Computed properties of ZnTlGe (P63mc)

ZnTlGe was built from LiTlGe (P63mc; itself made from LiGaGe by substitution) by replacing Li by Zn.

Method
PBEsol: plane-wave DFT (Quantum ESPRESSO), gave the structure
PET-MAD-S 1.6: machine-learned potential, relaxed for itself
PW91: plane-wave DFT (GPAW), relaxed for itself

Computing times, on virtual CPUs of a shared server
Method | k-points | One run
PBEsol (Quantum ESPRESSO) | 9×9×5 | 2.3 min on 2 CPUs
PW91 (GPAW) | 9×9×5 | not given
r2SCAN (VASP) | 9×9×5 | not given
PET-MAD-S 1.6 | n/a | under 1 s on 1 CPU
One run is the wall time to compute the 6-atom cell from scratch, at fixed geometry with those k-points, plus any analysis of its bands, orbitals and charges, which differs between methods.

The cell's proportions changed by 36% as it relaxed. The density of states is a broadened average over interpolated bands, and can be 20% or more from the value at the Fermi level itself.

Structure
Hexagonal, P63mc (No. 186), with a = 4.215 Å, c = 9.456 Å
Zn 2a (0, 0, 0.327)
Ge 2b (1/3, 2/3, 0.364)
Tl 2b (1/3, 2/3, 0.059)

Stability
At 0 K, PET-MAD-S 1.6 finds no imaginary vibration in a supercell of 24 atoms. In PBEsol it is unstable against its elements.

Properties
Formation energy (eV/atom): PBEsol gives 0.233, PET-MAD-S 1.6 gives 0.176
Volume per atom (Å³): PBEsol gives 24.25, PET-MAD-S 1.6 gives 25.39, PW91 gives 26.54
Bulk modulus (GPa): PET-MAD-S 1.6 gives 43
Density of states at E_F (states/eV per atom): PBEsol gives 0.42, PW91 gives 0.43

It has no band gap in PBEsol.